Monoclinic La3NaAu2O6 from first principles

This crystal was modelled from La3AgCu2O6 (C2/m; itself made from LaCuO2 by substitution) by replacing Cu by Au, then replacing Ag by Na.

Structure relaxed by PBEsol in the program VASP. Also run on that structure: the hybrid PBEsol0 (VASP) and LAK (VASP). Relaxed separately: the machine-learned potential MACE-MPA-0.

Computing times, on virtual CPUs of a shared server
Method | k-points | One run
PBEsol (VASP) | 5×5×5 | 3.8 min on 4 CPUs
LAK (VASP) | 5×5×5 | 8.3 min on 4 CPUs
PBEsol0 (VASP) | 3×3×3 | 13 min on 16 CPUs
MACE-MPA-0 | n/a | under 1 s on 1 CPU
One run is the wall time to compute the 12-atom cell from scratch, at fixed geometry with those k-points, plus any analysis of its bands, orbitals and charges, which differs between methods.

The PBEsol0 k-mesh misses a band edge, which was reached by a step of 0.09 eV along the PBEsol bands.

The crystal is monoclinic (C2/m). Its primitive cell in POSCAR format:
La3NaAu2O6
1.0
3.2817 -5.6804 -0.0142
3.2817 5.6804 -0.0142
-2.2138 0 6.1711
O Au Na La
6 2 1 3
Direct
0.5642 0.227 0.676
0.773 0.4358 0.324
0.227 0.5642 0.676
0.4358 0.773 0.324
0.8816 0.8816 0.6519
0.1184 0.1184 0.3481
0.6683 0.3317 0
0.3317 0.6683 0
0 0 0
0.1624 0.8376 0.5
0.8376 0.1624 0.5
0.5 0.5 0.5

La has 6 O at 2.35 to 2.46 Å.

Band gap (eV): PBEsol gives 2.71, PBEsol0 gives 4.70, LAK gives 3.09
Formation energy (eV/atom): PBEsol gives −2.386, MACE-MPA-0 gives −2.498
Volume per atom (Å³): PBEsol gives 19.14, MACE-MPA-0 gives 19.83
Bulk modulus (GPa): MACE-MPA-0 gives 78

In PBEsol the gap is indirect; the valence edge is mainly O p and Au d.

At 0 K, MACE-MPA-0 finds it unstable, with imaginary vibration at the zone centre (down to 56i cm⁻¹).